Relaxed structures: LaAuSb

In LaAuSb, every Au atom was replaced by Cu, Zn or Pd. Each began in the structure of LaAuSb, and the atoms and the lattice relaxed within its symmetry.

LaAuSb (P63/mmc), relaxed in r2SCAN:
{"group": "P6_3/mmc", "cell": {"a": 4.68, "c": 17.167}, "sites": [["Au", "4f", "1/3", "2/3", 0.1621], ["La", "2a", 0, 0, 0], ["La", "2b", 0, 0, 0.25], ["Sb", "4f", "1/3", "2/3", 0.6111]]}

LaAuSb (P63/mmc), relaxed in PBEsol:
{"group": "P6_3/mmc", "cell": {"a": 4.64, "c": 16.685}, "sites": [["Au", "4f", "1/3", "2/3", 0.1597], ["La", "2a", 0, 0, 0], ["La", "2b", 0, 0, 0.25], ["Sb", "4f", "1/3", "2/3", 0.6115]]}

LaCuSb (P63/mmc), relaxed in r2SCAN:
{"group": "P6_3/mmc", "cell": {"a": 4.495, "c": 17.044}, "sites": [["Cu", "4f", "1/3", "2/3", 0.1632], ["La", "2a", 0, 0, 0], ["La", "2b", 0, 0, 0.25], ["Sb", "4f", "1/3", "2/3", 0.6185]]}

LaCuSb (P63/mmc), relaxed in PBEsol:
{"group": "P6_3/mmc", "cell": {"a": 4.448, "c": 16.65}, "sites": [["Cu", "4f", "1/3", "2/3", 0.16], ["La", "2a", 0, 0, 0], ["La", "2b", 0, 0, 0.25], ["Sb", "4f", "1/3", "2/3", 0.6192]]}

LaZnSb (P63/mmc), unstable to distortion according to a learned potential, relaxed in PBEsol:
{"group": "P6_3/mmc", "cell": {"a": 4.487, "c": 17.105}, "sites": [["La", "2a", 0, 0, 0], ["La", "2b", 0, 0, 0.25], ["Sb", "4f", "1/3", "2/3", 0.6198], ["Zn", "4f", "1/3", "2/3", 0.1424]]}

LaPdSb (P63/mmc), relaxed in r2SCAN:
{"group": "P6_3/mmc", "cell": {"a": 4.616, "c": 16.639}, "sites": [["La", "2a", 0, 0, 0], ["La", "2b", 0, 0, 0.25], ["Pd", "4f", "1/3", "2/3", 0.1314], ["Sb", "4f", "1/3", "2/3", 0.6209]]}

LaPdSb (P63/mmc), relaxed in PBEsol:
{"group": "P6_3/mmc", "cell": {"a": 4.577, "c": 16.243}, "sites": [["La", "2a", 0, 0, 0], ["La", "2b", 0, 0, 0.25], ["Pd", "4f", "1/3", "2/3", 0.1315], ["Sb", "4f", "1/3", "2/3", 0.6204]]}

LaCuSb (P63/mmc), held on the lattice of LaAuSb, relaxed in r2SCAN:
{"group": "P6_3/mmc", "cell": {"a": 4.681, "c": 17.16}, "sites": [["Cu", "4f", "1/3", "2/3", 0.1713], ["La", "2a", 0, 0, 0], ["La", "2b", 0, 0, 0.25], ["Sb", "4f", "1/3", "2/3", 0.6182]]}

LaCuSb (P63/mmc), held on the lattice of LaAuSb, relaxed in PBEsol:
{"group": "P6_3/mmc", "cell": {"a": 4.64, "c": 16.682}, "sites": [["Cu", "4f", "1/3", "2/3", 0.1683], ["La", "2a", 0, 0, 0], ["La", "2b", 0, 0, 0.25], ["Sb", "4f", "1/3", "2/3", 0.6191]]}
